Orthorhombic HfZrNi2Si2Ge2 from first principles

This crystal was derived from HfZrNi2Ge4 (P4mm) by making a 1 + 1 superlattice of Ge and Si (100) planes.

r2SCAN: meta-GGA DFT (our DFT code), gave the structure
HSE06: hybrid DFT (our DFT code), relaxed for itself
PBEsol: plane-wave DFT (our DFT code), relaxed for itself
MACE-MPA-0: machine-learned potential, relaxed for itself

Computing times, on virtual CPUs of a shared Intel Xeon server
Method | k-points | One run
r2SCAN (our DFT code) | 10×10×5 | 4.8 min on 2 CPUs
r2SCAN (VASP) | 10×10×5 | not given
PBEsol (our DFT code) | 10×10×5 | 1.8 min on 4 CPUs
MS1 (VASP) | 10×10×5 | not given
r2SCAN+rVV10 (our DFT code) | 10×10×5 | 98 s on 4 CPUs
HSE12 (our DFT code) | 10×10×5 | 2.8 min on 16 CPUs
HSE06 (our DFT code) | 10×10×5 | 2.3 min on 16 CPUs
MACE-MPA-0 | n/a | under 1 s on 1 CPU
One run is the wall time to compute the 8-atom cell from scratch, at fixed geometry with those k-points, plus any analysis of its bands, orbitals and charges, which differs between methods.

The properties listed below are for a state with no moment on Ni. HSE06 tends to make a metal's bands too wide and its moments too large, so a GGA is often nearer to measurement. The density of states is a broadened average over interpolated bands, and can be 20% or more from the value at the Fermi level itself. The k-mesh alone can make changes of about 3% in the density of states, so its trend here is hardly resolved.

Property | r2SCAN | HSE06 | PBEsol | MACE-MPA-0
Formation energy (eV/atom) | −0.593 | −0.612 | −0.670 | −0.601
Volume per atom (Å³) | 15.48 | 15.43 | 15.15 | 15.63
Bulk modulus (GPa) | n/a | n/a | n/a | 124
Density of states within 0.4 eV of E_F (states/eV per atom) | 0.59 | 0.44 | 0.61 | n/a

It has no band gap in r2SCAN. It has none in HSE12 or HSE06 either.

At 0 K, MACE-MPA-0 finds no imaginary vibration in a supercell of 32 atoms.

Orthorhombic, Pmm2 (No. 25), with a = 3.733 Å, b = 3.734 Å, c = 8.884 Å
Ni 1c (1/2, 0, 0.256), 1b (0, 1/2, 0.256)
Si 1a (0, 0, 0.403), 1b (0, 1/2, 0.755)
Ge 1d (1/2, 1/2, 0.091), 1c (1/2, 0, 0.755)
Zr 1d (1/2, 1/2, 0.512)
Hf 1a (0, 0, 0.995)